Crystal record: Al2TeS4 (C2/m)

Al2TeS4 was modelled from In2Te5 (C2/m) by replacing 80% of the Te by S in an ordered pattern, then replacing In by Al.

We optimised the atoms and lattice with plane-wave r2SCAN+D3(BJ) in VASP, keeping the symmetry. For comparison we relaxed it with the hybrid HSE06+D3 (VASP) and rev-vdW-DF2 (VASP).

Computing times, on virtual CPUs of a shared Intel Xeon server
Method | k-points | One run
r2SCAN+D3(BJ) (VASP) | 6×6×6 | 3.2 min on 1 CPU
rev-vdW-DF2 (VASP) | 6×6×6 | 1.9 min on 1 CPU
r2SCAN+D4 (VASP) | 6×6×6 | 4.4 min on 1 CPU
HSE06+D3 (VASP) | 3×3×3 | 2.3 min on 2 CPUs
MN12-SX (VASP) | 4×4×4 | 2.7 min on 8 CPUs
One run is the wall time to compute the 7-atom cell from scratch, at fixed geometry with those k-points, plus any analysis of its bands, orbitals and charges, which differs between methods. Semilocal runs correct the energies, forces and stresses of HSE06+D3 (VASP) for a coarse k-mesh, and a single run's time leaves them out.

Spin-orbit coupling is left out of the properties listed below, though the crystal holds Te. The formation energy's elemental references include the S8 molecule. HSE06+D3 (VASP): In tests on layered crystals, this functional mostly had a layer's own lattice within 1%, but put the layers 2 to 3% too far apart. The HSE06+D3 k-mesh is coarse, which can put its gap about 0.1 eV off.

The crystal is monoclinic (C2/m). Its primitive cell in POSCAR format:
Al2TeS4
1.0
0 -3.7214 0
-6.0455 1.8607 0.038
-0.8514 1.8607 -7.2138
Al Te S
2 1 4
Direct
0.6264 0.8526 0.4001
0.3736 0.1474 0.5999
0 0 0
0.8241 0.2307 0.4174
0.1759 0.7693 0.5826
0.5791 0.2953 0.8629
0.4209 0.7047 0.1371

Property | r2SCAN+D3(BJ) | HSE06+D3 | rev-vdW-DF2
Band gap (eV) | 1.91 | 2.50 | 1.50
Formation energy (eV/atom) | −0.897 | n/a | −0.852
Volume per atom (Å³) | 23.20 | 24.23 | 23.09
Bulk modulus (GPa) | 22 | 15 | 22
Harmonic-mean electron mass (m_e) | 0.432 | n/a | 0.380
Harmonic-mean hole mass (m_e) | 0.92 | n/a | 0.84

In r2SCAN+D3(BJ) the gap is indirect; the valence edge is mainly Te p and S p; the conduction edge is mainly Te p and S p. BEEF-vdW in the program VASP disagrees on the volume per atom, giving 26.01 Å³.

At 0 K, rev-vdW-DF2 finds no imaginary vibration at the zone centre, though BEEF-vdW in the program VASP finds almost no stiffness against one strain.